Relaxed structures: ZrB2

In ZrB2, a fraction x of the Zr atoms was replaced by Al. Every composition used one cell of 9 atoms with 3 of these sites, and the atoms and the lattice relaxed.

ZrB2 (P6/mmm), relaxed in BEEF-vdW (VASP):
{"group": "P6/mmm", "cell": {"a": 3.171, "c": 3.541}, "sites": [["B", "2d", "1/3", "2/3", 0.5], ["Zr", "1a", 0, 0, 0]]}

ZrB2 (P6/mmm), relaxed in LAK (VASP):
{"group": "P6/mmm", "cell": {"a": 3.185, "c": 3.572}, "sites": [["B", "2d", "1/3", "2/3", 0.5], ["Zr", "1a", 0, 0, 0]]}

Zr2AlB6 (R-3m), relaxed in PBEsol (VASP):
{"group": "R-3m", "cell": {"a": 5.35, "c": 10.508}, "sites": [["Al", "3a", 0, 0, 0], ["B", "18g", 0, 0.3354, 0.5], ["Zr", "6c", 0, 0, 0.3365]]}

Zr2AlB6 (R-3m), relaxed in BEEF-vdW (VASP):
{"group": "R-3m", "cell": {"a": 5.367, "c": 10.619}, "sites": [["Al", "3a", 0, 0, 0], ["B", "18g", 0, 0.3357, 0.5], ["Zr", "6c", 0, 0, 0.3365]]}

Zr2AlB6 (R-3m), relaxed in LDA (ABINIT):
{"group": "R-3m", "cell": {"a": 5.31, "c": 10.445}, "sites": [["Al", "3a", 0, 0, 0], ["B", "18g", 0, 0.3355, 0.5], ["Zr", "6c", 0, 0, 0.3366]]}

Zr2AlB6 (R-3m), relaxed in LAK (VASP):
{"group": "R-3m", "cell": {"a": 5.379, "c": 10.693}, "sites": [["Al", "3a", 0, 0, 0], ["B", "18g", 0, 0.3358, 0.5], ["Zr", "6c", 0, 0, 0.3363]]}

ZrAl2B6 (R-3m), relaxed in PBEsol (VASP):
{"group": "R-3m", "cell": {"a": 5.236, "c": 10.471}, "sites": [["Al", "6c", 0, 0, 0.334], ["B", "18g", 0, 0.3328, 0.5], ["Zr", "3a", 0, 0, 0]]}

ZrAl2B6 (R-3m), relaxed in LDA (ABINIT):
{"group": "R-3m", "cell": {"a": 5.195, "c": 10.385}, "sites": [["Al", "6c", 0, 0, 0.3339], ["B", "18g", 0, 0.3327, 0.5], ["Zr", "3a", 0, 0, 0]]}

AlB2 (P6/mmm), relaxed in LAK (VASP):
{"group": "P6/mmm", "cell": {"a": 2.987, "c": 3.262}, "sites": [["Al", "1a", 0, 0, 0], ["B", "2d", "1/3", "2/3", 0.5]]}
